Relaxed structures: MnIr3

In MnIr3, every Mn atom was replaced by Cr or Mo. Each began in the structure of MnIr3, and the atoms and the lattice relaxed within its symmetry.

MnIr3 (Cmcm), spin-polarized, relaxed in PBEsol:
{"group": "Cmcm", "cell": {"a": 5.376, "b": 9.317, "c": 4.262}, "sites": [["Ir", "4c", 0, 0.1692, 0.75], ["Ir", "8g", 0.247, 0.4146, 0.75], ["Mn", "4c", 0, 0.3335, 0.25]]}

CrIr3 (Cmcm), relaxed in PBEsol:
{"group": "Cmcm", "cell": {"a": 5.377, "b": 9.311, "c": 4.261}, "sites": [["Cr", "4c", 0, 0.3335, 0.75], ["Ir", "4c", 0, 0.1691, 0.25], ["Ir", "8g", 0.2463, 0.4154, 0.25]]}

CrIr3 (Cmcm), relaxed in r2SCAN:
{"group": "Cmcm", "cell": {"a": 5.397, "b": 9.346, "c": 4.275}, "sites": [["Cr", "4c", 0, 0.3335, 0.75], ["Ir", "4c", 0, 0.1691, 0.25], ["Ir", "8g", 0.2463, 0.4153, 0.25]]}

MoIr3 (Cmcm), relaxed in PBEsol:
{"group": "Cmcm", "cell": {"a": 5.48, "b": 9.494, "c": 4.369}, "sites": [["Ir", "4c", 0, 0.1664, 0.75], ["Ir", "8g", 0.2494, 0.0832, 0.25], ["Mo", "4c", 0, 0.3335, 0.25]]}

MoIr3 (Cmcm), relaxed in r2SCAN:
{"group": "Cmcm", "cell": {"a": 5.503, "b": 9.532, "c": 4.386}, "sites": [["Ir", "4c", 0, 0.1663, 0.75], ["Ir", "8g", 0.2494, 0.0832, 0.25], ["Mo", "4c", 0, 0.3335, 0.25]]}

MoIr3 (Cmcm), held on the lattice of MnIr3, relaxed in PBEsol:
{"group": "Cmcm", "cell": {"a": 5.376, "b": 9.317, "c": 4.262}, "sites": [["Ir", "4c", 0, 0.1666, 0.75], ["Ir", "8g", 0.2497, 0.0833, 0.25], ["Mo", "4c", 0, 0.3335, 0.25]]}
